Relaxed structures: SnGeSi6

In SnGeSi6, every Ge atom was replaced by C or Pb. Each began in the structure of SnGeSi6, and the atoms and the lattice relaxed within its symmetry.

SnGeSi6 (P-42m), relaxed in r2SCAN (VASP):
{"group": "P-42m", "cell": {"a": 5.604, "c": 5.611}, "sites": [["Ge", "1a", 0, 0, 0], ["Si", "2f", 0, 0.5, 0.5], ["Si", "4n", 0.2412, 0.2412, 0.7355], ["Sn", "1d", 0.5, 0.5, 0]]}

SnGeSi6 (P-42m), relaxed in LDA (Quantum ESPRESSO):
{"group": "P-42m", "cell": {"a": 5.555, "c": 5.561}, "sites": [["Ge", "1a", 0, 0, 0], ["Si", "2f", 0, 0.5, 0.5], ["Si", "4n", 0.2409, 0.2409, 0.7355], ["Sn", "1d", 0.5, 0.5, 0]]}

SnGeSi6 (P-42m), relaxed in rSCAN (VASP):
{"group": "P-42m", "cell": {"a": 5.607, "c": 5.616}, "sites": [["Ge", "1a", 0, 0, 0], ["Si", "2f", 0, 0.5, 0.5], ["Si", "4n", 0.2411, 0.2411, 0.7348], ["Sn", "1d", 0.5, 0.5, 0]]}

SnGeSi6 (P-42m), relaxed in HSE06 (VASP):
{"group": "P-42m", "cell": {"a": 5.598, "c": 5.607}, "sites": [["Ge", "1a", 0, 0, 0], ["Si", "2f", 0, 0.5, 0.5], ["Si", "4n", 0.2413, 0.2413, 0.7355], ["Sn", "1d", 0.5, 0.5, 0]]}

SnCSi6 (P-42m), relaxed in r2SCAN (VASP):
{"group": "P-42m", "cell": {"a": 5.341, "c": 5.235}, "sites": [["C", "1a", 0, 0, 0], ["Si", "2f", 0, 0.5, 0.5], ["Si", "4n", 0.213, 0.213, 0.7651], ["Sn", "1d", 0.5, 0.5, 0]]}

SnCSi6 (P-42m), relaxed in PBEsol (VASP):
{"group": "P-42m", "cell": {"a": 5.336, "c": 5.209}, "sites": [["C", "1a", 0, 0, 0], ["Si", "2f", 0, 0.5, 0.5], ["Si", "4n", 0.211, 0.211, 0.7662], ["Sn", "1d", 0.5, 0.5, 0]]}

SnCSi6 (P-42m), relaxed in rSCAN (VASP):
{"group": "P-42m", "cell": {"a": 5.344, "c": 5.233}, "sites": [["C", "1a", 0, 0, 0], ["Si", "2f", 0, 0.5, 0.5], ["Si", "4n", 0.2125, 0.2125, 0.7649], ["Sn", "1d", 0.5, 0.5, 0]]}

SnCSi6 (P-42m), relaxed in HSE06 (VASP):
{"group": "P-42m", "cell": {"a": 5.329, "c": 5.221}, "sites": [["C", "1a", 0, 0, 0], ["Si", "2f", 0, 0.5, 0.5], ["Si", "4n", 0.2124, 0.2124, 0.7659], ["Sn", "1d", 0.5, 0.5, 0]]}

SnPbSi6 (P-42m), relaxed in r2SCAN (VASP):
{"group": "P-42m", "cell": {"a": 5.726, "c": 5.81}, "sites": [["Pb", "1a", 0, 0, 0], ["Si", "2f", 0, 0.5, 0.5], ["Si", "4n", 0.2532, 0.2532, 0.7217], ["Sn", "1d", 0.5, 0.5, 0]]}

SnPbSi6 (P-42m), relaxed in PBEsol (VASP):
{"group": "P-42m", "cell": {"a": 5.717, "c": 5.792}, "sites": [["Pb", "1a", 0, 0, 0], ["Si", "2f", 0, 0.5, 0.5], ["Si", "4n", 0.2532, 0.2532, 0.7215], ["Sn", "1d", 0.5, 0.5, 0]]}

SnPbSi6 (P-42m), relaxed in LDA (Quantum ESPRESSO):
{"group": "P-42m", "cell": {"a": 5.676, "c": 5.746}, "sites": [["Pb", "1a", 0, 0, 0], ["Si", "2f", 0, 0.5, 0.5], ["Si", "4n", 0.2532, 0.2532, 0.7218], ["Sn", "1d", 0.5, 0.5, 0]]}

SnPbSi6 (P-42m), relaxed in rSCAN (VASP):
{"group": "P-42m", "cell": {"a": 5.735, "c": 5.828}, "sites": [["Pb", "1a", 0, 0, 0], ["Si", "2f", 0, 0.5, 0.5], ["Si", "4n", 0.2538, 0.2538, 0.7203], ["Sn", "1d", 0.5, 0.5, 0]]}

SnPbSi6 (P-42m), relaxed in HSE06 (VASP):
{"group": "P-42m", "cell": {"a": 5.728, "c": 5.782}, "sites": [["Pb", "1a", 0, 0, 0], ["Si", "2f", 0, 0.5, 0.5], ["Si", "4n", 0.2526, 0.2526, 0.7232], ["Sn", "1d", 0.5, 0.5, 0]]}

SnPbSi6 (P-42m), held on the lattice of SnGeSi6, relaxed in r2SCAN (VASP):
{"group": "P-42m", "cell": {"a": 5.605, "c": 5.611}, "sites": [["Pb", "1a", 0, 0, 0], ["Si", "2f", 0, 0.5, 0.5], ["Si", "4n", 0.2531, 0.2531, 0.7206], ["Sn", "1d", 0.5, 0.5, 0]]}

SnPbSi6 (P-42m), held on the lattice of SnGeSi6, relaxed in PBEsol (VASP):
{"group": "P-42m", "cell": {"a": 5.595, "c": 5.601}, "sites": [["Pb", "1a", 0, 0, 0], ["Si", "2f", 0, 0.5, 0.5], ["Si", "4n", 0.2532, 0.2532, 0.7203], ["Sn", "1d", 0.5, 0.5, 0]]}

SnPbSi6 (P-42m), held on the lattice of SnGeSi6, relaxed in LDA (Quantum ESPRESSO):
{"group": "P-42m", "cell": {"a": 5.555, "c": 5.561}, "sites": [["Pb", "1a", 0, 0, 0], ["Si", "2f", 0, 0.5, 0.5], ["Si", "4n", 0.2532, 0.2532, 0.7205], ["Sn", "1d", 0.5, 0.5, 0]]}

SnPbSi6 (P-42m), held on the lattice of SnGeSi6, relaxed in rSCAN (VASP):
{"group": "P-42m", "cell": {"a": 5.607, "c": 5.616}, "sites": [["Pb", "1a", 0, 0, 0], ["Si", "2f", 0, 0.5, 0.5], ["Si", "4n", 0.2538, 0.2538, 0.7189], ["Sn", "1d", 0.5, 0.5, 0]]}

SnPbSi6 (P-42m), held on the lattice of SnGeSi6, relaxed in HSE06 (VASP):
{"group": "P-42m", "cell": {"a": 5.598, "c": 5.607}, "sites": [["Pb", "1a", 0, 0, 0], ["Si", "2f", 0, 0.5, 0.5], ["Si", "4n", 0.2525, 0.2525, 0.7224], ["Sn", "1d", 0.5, 0.5, 0]]}
